SrCdGeTe4 (P-42m)

The starting structure is that of BaAl2Te4 (P4/nbm), with Ba replaced by Sr and Al replaced by equal parts of Cd and Ge in one ordered arrangement.

Method
Structure relaxed by PBE in the program Quantum ESPRESSO. Relaxed separately: the machine-learned potential PET-OMat-S+D3(BJ).

Computing times, on virtual CPUs of a shared server
Method | k-points | One run
PBE (Quantum ESPRESSO) | 3×3×4 | 3.6 min on 8 CPUs
PET-OMat-S+D3(BJ) | n/a | under 1 s on 1 CPU
One run is the wall time to compute the 14-atom cell from scratch, at fixed geometry with those k-points, plus any analysis of its bands, orbitals and charges, which differs between methods.

Properties
Property | PBE | PET-OMat-S+D3(BJ)
Formation energy (eV/atom) | −0.614 | −0.598
Volume per atom (Å³) | 35.18 | 32.82
Bulk modulus (GPa) | n/a | 26

It has no band gap in PBE.

Stability
At 0 K, PET-OMat-S+D3(BJ) finds no imaginary vibration in a supercell of 28 atoms.

Structure
{"space_group": "P-42m (No. 111)", "abc_angstrom": [8.396, 8.396, 6.986], "angles": [90, 90, 90], "sites": [["Ge", "1b", 0.5, 0.5, 0.5], ["Ge", "1a", 0, 0, 0], ["Sr", "2e", 0, 0.5, 0], ["Cd", "1c", 0, 0, 0.5], ["Cd", "1d", 0.5, 0.5, 0], ["Te", "4n", 0.3194, 0.6806, 0.2717], ["Te", "4n", 0.1797, 0.1797, 0.2224]]}

Sr has 8 Te at 3.45 to 3.62 Å; Cd has 4 Te at 2.86 to 2.88 Å; Ge has 4 Te at 2.64 to 2.67 Å.